Relaxed structures: MoAsBr

In a sheet of MoAsBr, one Br atom in 12 was replaced by S, Cl or Se. All runs used one cell of 36 atoms, in which the atoms and the in-plane lattice relaxed.

A sheet of MoAsBr, relaxed in PBEsol (GPAW):
36
Lattice="9.7252 -5.6149 0 0 11.2297 0 0 0 16.5036" pbc="T T F"
Br 8.104 -4.679 6.501
Br 3.242 -1.872 6.501
Br 6.483 -1.872 6.501
Br 1.621 0.936 6.501
Br 4.863 0.936 6.501
Br 8.104 0.936 6.501
Br 0 3.743 6.501
Br 3.242 3.743 6.501
Br 6.483 3.743 6.501
Br 1.621 6.551 6.501
Br 4.863 6.551 6.501
Br 0 9.358 6.501
Mo 4.863 -2.807 8.259
Mo 8.104 -2.807 8.259
Mo 0 0 8.259
Mo 3.242 0 8.259
Mo 6.483 0 8.259
Mo 1.621 2.807 8.259
Mo 4.863 2.807 8.259
Mo 8.104 2.807 8.259
Mo 0 5.615 8.259
Mo 3.242 5.615 8.259
Mo 6.483 5.615 8.259
Mo 1.621 8.422 8.259
As 8.104 -4.679 10.02
As 3.242 -1.872 10.02
As 6.483 -1.872 10.02
As 1.621 0.936 10.02
As 4.863 0.936 10.02
As 8.104 0.936 10.02
As 0 3.743 10.02
As 3.242 3.743 10.02
As 6.483 3.743 10.02
As 1.621 6.551 10.02
As 4.863 6.551 10.02
As 0 9.358 10.02

S substituting for Br in a sheet of MoAsBr, 1 in 12, spin-polarized, relaxed in PBEsol (GPAW):
36
Lattice="9.744 -5.6257 0 0 11.2514 0 0 0 16.5036" pbc="T T F"
Br 8.161 -4.692 6.505
Br 6.499 -1.877 6.481
Br 3.23 -1.838 6.505
Br 4.831 0.934 6.505
Br 8.12 0.938 6.461
Br 0.024 3.716 6.505
Br 3.224 3.716 6.505
Br 6.493 3.749 6.481
Br 1.624 6.567 6.481
Br 4.872 6.563 6.461
Br 0.017 9.414 6.505
S 1.624 0.938 6.875
Mo 6.5 0.006 8.228
Mo 9.737 0.001 8.228
Mo 8.123 2.806 8.228
Mo 3.255 5.627 8.228
Mo 6.492 5.631 8.228
Mo 4.869 8.432 8.228
Mo 8.098 -2.8 8.265
Mo 0.01 0.006 8.308
Mo 3.238 0.006 8.308
Mo 1.624 2.801 8.308
Mo 4.894 2.826 8.265
Mo 1.624 8.413 8.265
As 6.47 -1.86 9.997
As 9.685 -1.836 9.995
As 8.12 0.938 9.991
As 4.935 0.97 9.995
As 9.74 3.68 9.995
As 3.307 3.789 9.995
As 6.522 3.765 9.997
As 1.624 6.534 9.997
As 4.872 6.563 9.991
As 8.057 6.595 9.995
As 3.252 9.305 9.995
As 1.624 0.938 10.055

Cl substituting for Br in a sheet of MoAsBr, 1 in 12, relaxed in PBEsol (GPAW):
36
Lattice="9.7009 -5.6008 0 0 11.2017 0 0 0 16.5036" pbc="T T F"
Br 8.11 -4.667 6.487
Br 6.468 -1.867 6.489
Br 3.22 -1.844 6.487
Br 4.824 0.934 6.487
Br 8.084 0.933 6.484
Br 0.013 3.711 6.487
Br 3.221 3.711 6.487
Br 6.467 3.734 6.489
Br 1.617 6.535 6.489
Br 4.85 6.534 6.484
Br 0.013 9.357 6.487
Cl 1.617 0.933 6.731
Mo 4.844 -2.796 8.244
Mo 6.46 0.003 8.244
Mo 8.091 2.805 8.244
Mo 0.001 5.593 8.244
Mo 3.233 5.593 8.244
Mo 6.475 5.604 8.244
Mo 8.084 -2.8 8.255
Mo 0.01 0.006 8.274
Mo 3.224 0.006 8.274
Mo 1.617 2.789 8.274
Mo 4.851 2.801 8.255
Mo 1.617 8.401 8.255
As 8.076 -4.662 10.021
As 6.461 -1.863 10.009
As 9.692 -1.863 10.021
As 4.859 0.939 10.021
As 8.084 0.933 10.003
As 3.243 3.738 10.021
As 6.474 3.738 10.009
As 1.617 6.526 10.009
As 4.85 6.534 10.003
As 0.001 9.325 10.021
As 3.233 9.325 10.021
As 1.617 0.933 10.059

Se substituting for Br in a sheet of MoAsBr, 1 in 12, spin-polarized, relaxed in PBEsol (GPAW):
36
Lattice="9.7662 -5.6385 0 0 11.277 0 0 0 16.5036" pbc="T T F"
Br 8.158 -4.705 6.514
Br 3.251 -1.86 6.514
Br 6.515 -1.882 6.492
Br 4.863 0.934 6.514
Br 8.138 0.94 6.477
Br 0.015 3.745 6.514
Br 3.241 3.745 6.514
Br 6.507 3.757 6.492
Br 1.628 6.583 6.492
Br 4.883 6.578 6.477
Br 0.005 9.417 6.514
Se 1.628 0.94 6.685
Mo 6.521 0.003 8.241
Mo 9.758 0.007 8.241
Mo 8.136 2.809 8.241
Mo 3.263 5.646 8.241
Mo 6.5 5.642 8.241
Mo 4.885 8.447 8.241
Mo 8.119 -2.808 8.267
Mo 3.268 -0.007 8.298
Mo 1.628 2.834 8.298
Mo 4.902 2.83 8.267
Mo 9.753 5.631 8.298
Mo 1.628 8.436 8.267
As 6.495 -1.87 10.005
As 9.711 -1.84 9.997
As 1.628 0.94 10
As 8.138 0.94 10.006
As 4.945 0.968 9.997
As 9.76 3.691 9.997
As 3.311 3.799 9.997
As 6.527 3.768 10.005
As 1.628 6.56 10.005
As 4.883 6.578 10.006
As 8.076 6.607 9.997
As 3.262 9.33 9.997
